Relaxed structures: NaYSeTe

In NaYSeTe, every Na atom was replaced by Li, K or Rb. Each began in the structure of NaYSeTe, and the atoms and the lattice relaxed within its symmetry.

NaYSeTe (R3m), relaxed in r2SCAN (VASP):
{"group": "R3m", "cell": {"a": 4.268, "c": 21.694}, "sites": [["Na", "3a", 0, 0, 0.0001], ["Se", "3a", 0, 0, 0.2486], ["Te", "3a", 0, 0, 0.7604], ["Y", "3a", 0, 0, 0.5116]]}

NaYSeTe (R3m), relaxed in PBEsol (VASP):
{"group": "R3m", "cell": {"a": 4.216, "c": 21.605}, "sites": [["Na", "3a", 0, 0, 0.0001], ["Se", "3a", 0, 0, 0.7517], ["Te", "3a", 0, 0, 0.2393], ["Y", "3a", 0, 0, 0.4882]]}

NaYSeTe (R3m), relaxed in MS2 (GPAW):
{"group": "R3m", "cell": {"a": 4.25, "c": 21.684}, "sites": [["Na", "3a", 0, 0, 0], ["Se", "3a", 0, 0, 0.2486], ["Te", "3a", 0, 0, 0.7604], ["Y", "3a", 0, 0, 0.5116]]}

NaYSeTe (R3m), relaxed in LDA (SIESTA):
{"group": "R3m", "cell": {"a": 4.179, "c": 21.196}, "sites": [["Na", "3a", 0, 0, 0.9998], ["Se", "3a", 0, 0, 0.2497], ["Te", "3a", 0, 0, 0.7595], ["Y", "3a", 0, 0, 0.5117]]}

LiYSeTe (R3m), relaxed in r2SCAN (VASP):
{"group": "R3m", "cell": {"a": 4.2, "c": 20.347}, "sites": [["Li", "3a", 0, 0, 0.9983], ["Se", "3a", 0, 0, 0.7456], ["Te", "3a", 0, 0, 0.2472], ["Y", "3a", 0, 0, 0.4882]]}

LiYSeTe (R3m), relaxed in PBEsol (VASP):
{"group": "R3m", "cell": {"a": 4.142, "c": 20.019}, "sites": [["Li", "3a", 0, 0, 0.9997], ["Se", "3a", 0, 0, 0.744], ["Te", "3a", 0, 0, 0.2478], ["Y", "3a", 0, 0, 0.4878]]}

LiYSeTe (R3m), relaxed in LDA (SIESTA):
{"group": "R3m", "cell": {"a": 4.114, "c": 19.806}, "sites": [["Li", "3a", 0, 0, 0.0001], ["Se", "3a", 0, 0, 0.7433], ["Te", "3a", 0, 0, 0.248], ["Y", "3a", 0, 0, 0.4879]]}

KYSeTe (R3m), relaxed in r2SCAN (VASP):
{"group": "R3m", "cell": {"a": 4.338, "c": 23.752}, "sites": [["K", "3a", 0, 0, 0.0005], ["Se", "3a", 0, 0, 0.2406], ["Te", "3a", 0, 0, 0.7687], ["Y", "3a", 0, 0, 0.511]]}

KYSeTe (R3m), relaxed in PBEsol (VASP):
{"group": "R3m", "cell": {"a": 4.275, "c": 23.58}, "sites": [["K", "3a", 0, 0, 0.9995], ["Se", "3a", 0, 0, 0.7594], ["Te", "3a", 0, 0, 0.2316], ["Y", "3a", 0, 0, 0.4889]]}

KYSeTe (R3m), relaxed in LDA (SIESTA):
{"group": "R3m", "cell": {"a": 4.233, "c": 23.124}, "sites": [["K", "3a", 0, 0, 0.9997], ["Se", "3a", 0, 0, 0.758], ["Te", "3a", 0, 0, 0.2327], ["Y", "3a", 0, 0, 0.4889]]}

RbYSeTe (R3m), relaxed in PBEsol (VASP):
{"group": "R3m", "cell": {"a": 4.3, "c": 24.483}, "sites": [["Rb", "3a", 0, 0, 0.0008], ["Se", "3a", 0, 0, 0.2376], ["Te", "3a", 0, 0, 0.7715], ["Y", "3a", 0, 0, 0.5108]]}

RbYSeTe (R3m), relaxed in MS2 (GPAW):
{"group": "R3m", "cell": {"a": 4.351, "c": 24.741}, "sites": [["Rb", "3a", 0, 0, 0.0008], ["Se", "3a", 0, 0, 0.2372], ["Te", "3a", 0, 0, 0.772], ["Y", "3a", 0, 0, 0.5107]]}

RbYSeTe (R3m), relaxed in LDA (SIESTA):
{"group": "R3m", "cell": {"a": 4.26, "c": 24.114}, "sites": [["Rb", "3a", 0, 0, 0.9994], ["Se", "3a", 0, 0, 0.7614], ["Te", "3a", 0, 0, 0.2293], ["Y", "3a", 0, 0, 0.4892]]}
